Relaxed structures: CsGeI2Br

Hydrostatic pressure was applied to CsGeI2Br. The atoms and the lattice relaxed at each pressure.

CsGeI2Br (Pmmm), unstable to distortion according to a learned potential, relaxed in PBE (GPAW):
{"group": "Pmmm", "cell": {"a": 4.478, "b": 5.527, "c": 8.206}, "sites": [["Br", "1f", 0.5, 0.5, 0], ["Cs", "1h", 0.5, 0.5, 0.5], ["Ge", "1b", 0.5, 0, 0], ["I", "2q", 0, 0, 0.2561]]}

CsGeI2Br (Pmmm), at 0.5 GPa, relaxed in PBE (GPAW):
{"group": "Pmmm", "cell": {"a": 4.423, "b": 5.495, "c": 8.123}, "sites": [["Br", "1f", 0.5, 0.5, 0], ["Cs", "1h", 0.5, 0.5, 0.5], ["Ge", "1b", 0.5, 0, 0], ["I", "2q", 0, 0, 0.2585]]}

CsGeI2Br (Pmmm), at 1 GPa, relaxed in PBE (GPAW):
{"group": "Pmmm", "cell": {"a": 4.374, "b": 5.465, "c": 8.055}, "sites": [["Br", "1f", 0.5, 0.5, 0], ["Cs", "1h", 0.5, 0.5, 0.5], ["Ge", "1b", 0.5, 0, 0], ["I", "2q", 0, 0, 0.2605]]}

CsGeI2Br (Pmmm), at 2 GPa, relaxed in PBE (GPAW):
{"group": "Pmmm", "cell": {"a": 4.289, "b": 5.414, "c": 7.947}, "sites": [["Br", "1f", 0.5, 0.5, 0], ["Cs", "1h", 0.5, 0.5, 0.5], ["Ge", "1b", 0.5, 0, 0], ["I", "2q", 0, 0, 0.2636]]}
